Tetragonal Na2AgAsTe4 from first principles

Na2AgAsTe4 was derived from Na2AgAsS4 (I-4) by replacing S by Te.

How was it computed?
We optimised the atoms and lattice with plane-wave r2SCAN in our DFT code, keeping the symmetry. For comparison we relaxed it with the hybrid HSE06 (VASP) and PBEsol (our DFT code).

Computing times, on virtual CPUs of a shared AMD EPYC server
Method | k-points | One run
r2SCAN (our DFT code) | 5×5×5 | 83 s on 1 CPU
PBEsol (our DFT code) | 5×5×5 | 56 s on 1 CPU
r2SCAN+D3(BJ) (our DFT code) | 5×5×5 | 53 s on 1 CPU
DSH (VASP) | 3×3×3 | not given
HSE06 (VASP) | 3×3×3 | not given
One run is the wall time to compute the 8-atom cell from scratch, at fixed geometry with those k-points, plus any analysis of its bands, orbitals and charges, which differs between methods. One run of DSH (VASP) leaves out the run for its permittivity. Semilocal runs correct the energies, forces and stresses of HSE06 (VASP) for a coarse k-mesh, and a single run's time leaves them out.

A machine-learned potential finds that this structure, once disturbed, distorts and gains at least 41 meV per atom. Spin-orbit coupling is left out of the properties listed below, though the crystal holds Te. The HSE06 k-mesh is coarse, which can put its gap about 0.05 eV off.

Where are the atoms?
data_Na2AgAsTe4
_symmetry_space_group_name_H-M 'I-4'
_symmetry_Int_Tables_number 82
_cell_length_a 7.999
_cell_length_b 7.999
_cell_length_c 8.254
_cell_angle_alpha 90
_cell_angle_beta 90
_cell_angle_gamma 90
loop_
_atom_site_label
_atom_site_fract_x
_atom_site_fract_y
_atom_site_fract_z
Na1 0 0 0
Na2 0.5 0 0.25
Te1 0.171 0.2924 0.4257
As1 0 0.5 0.25
Ag1 0 0 0.5

What does the calculation predict?
Band gap (eV): r2SCAN gives 0.64, HSE06 gives 1.11, PBEsol gives 0.24
Formation energy (eV/atom): r2SCAN gives −0.389, HSE06 gives −0.391, PBEsol gives −0.255
Volume per atom (Å³): r2SCAN gives 33.01, HSE06 gives 33.20, PBEsol gives 31.40
Harmonic-mean hole mass (m_e): HSE06 gives 1.81
Highest TO phonon at Γ (cm⁻¹): r2SCAN gives 220, PBEsol gives 214

In r2SCAN the gap is indirect; the valence edge is mainly Te p; the conduction edge is mainly Te p. BEEF-vdW in the program VASP disagrees on the harmonic-mean hole mass, giving 0.65 m_e.

What is known of its stability?
At 0 K, r2SCAN finds a vibration that is very soft or unstable.